Relaxed structures: Ti3VO8

One point defect at a time was put into Ti3VO8: O vacancy (site 1 of 3); V-on-Ti antisite (site 1 of 2). The perfect cell has 36 atoms. Its lattice was held, and the atoms relaxed.

A neutral O vacancy (site 1 of 3) in Ti3VO8 (C2/m), 36-atom cell, spin-polarized, relaxed in PBEsol:
35
Lattice="-4.5648 2.9118 -4.564 4.5873 2.9118 -4.5865 0.0112 -5.8236 -4.5752" pbc="T T T"
O -1.372 0.003 -10.524
O 0.983 -1.436 -10.057
O 0.983 1.412 -10.075
Ti 0.043 0.012 -9.176
V -0.002 2.895 -9.197
V 0.047 -2.9 -9.113
O 3.68 -1.391 -8.309
O -0.864 4.373 -8.258
O -0.864 -1.506 -8.171
O -0.857 1.472 -8.231
O 1.426 -2.912 -7.814
O -3.153 0.128 -7.764
O 1.367 2.813 -7.813
O -3.1 -2.902 -7.696
O 1.385 -0.014 -7.731
Ti -2.366 -1.297 -6.994
Ti 2.13 4.193 -7.023
Ti 2.265 -1.489 -6.874
Ti 2.314 1.358 -6.822
Ti -2.112 1.554 -6.739
O -1.392 -0.025 -5.952
O 3.215 -0.038 -5.952
O 3.184 2.92 -6.011
O -1.335 3.004 -5.908
O 0.858 -4.285 -5.505
O 0.826 -1.523 -5.518
O 0.894 1.444 -5.464
O -3.633 1.463 -5.443
Ti 0.015 0.01 -4.519
V 0.13 -2.907 -4.441
O -0.935 -1.529 -3.718
O -0.895 1.477 -3.616
O 1.41 -0.025 -3.166
Ti 2.291 1.479 -2.333
Ti -0.033 -0.008 -0.064

A neutral V-on-Ti antisite (site 1 of 2) in Ti3VO8 (C2/m), 36-atom cell, spin-polarized, relaxed in PBEsol:
36
Lattice="-4.5648 2.9118 -4.564 4.5873 2.9118 -4.5865 0.0112 -5.8236 -4.5752" pbc="T T T"
Ti 0.04 0 -13.711
O -1.351 -0.003 -10.548
O 0.939 1.497 -10.062
O 0.912 -1.485 -10.039
Ti 0.022 0 -9.15
V 0.059 2.9 -9.157
V -0.014 -2.9 -9.144
O 3.7 -1.422 -8.278
O -0.867 1.485 -8.262
O -0.862 4.333 -8.259
O -0.894 -1.497 -8.239
O 1.401 -2.911 -7.787
O -3.172 -0.048 -7.781
O 1.396 0.003 -7.753
O 1.405 2.925 -7.795
O -3.177 -2.883 -7.742
V -2.271 -1.456 -6.857
Ti 2.305 -1.456 -6.868
Ti -2.274 1.431 -6.873
Ti -2.269 -4.343 -6.841
Ti 2.311 1.462 -6.846
O -1.366 -0.029 -5.972
O 3.209 0 -5.95
O 3.203 2.922 -5.986
O -1.37 -2.864 -5.934
O -1.372 2.898 -5.931
O 0.894 -4.333 -5.476
O 0.91 -1.49 -5.459
O -3.673 1.416 -5.467
O 0.895 1.49 -5.467
V 0.011 -2.912 -4.575
Ti 0.005 0 -4.59
O -0.871 -1.491 -3.675
O -0.88 1.496 -3.673
O 1.396 -0.01 -3.176
Ti 2.287 1.45 -2.316
